Relaxed structures: SnTiN2

In SnTiN2, every N atom was replaced by C or O. Each began in the structure of SnTiN2, and the atoms and the lattice relaxed within its symmetry.

SnTiC2 (R-3m), held on the lattice of SnTiN2, relaxed in PBEsol (VASP):
{"group": "R-3m", "cell": {"a": 3.089, "c": 17.498}, "sites": [["C", "6c", 0, 0, 0.2434], ["Sn", "3a", 0, 0, 0], ["Ti", "3b", 0, 0, 0.5]]}
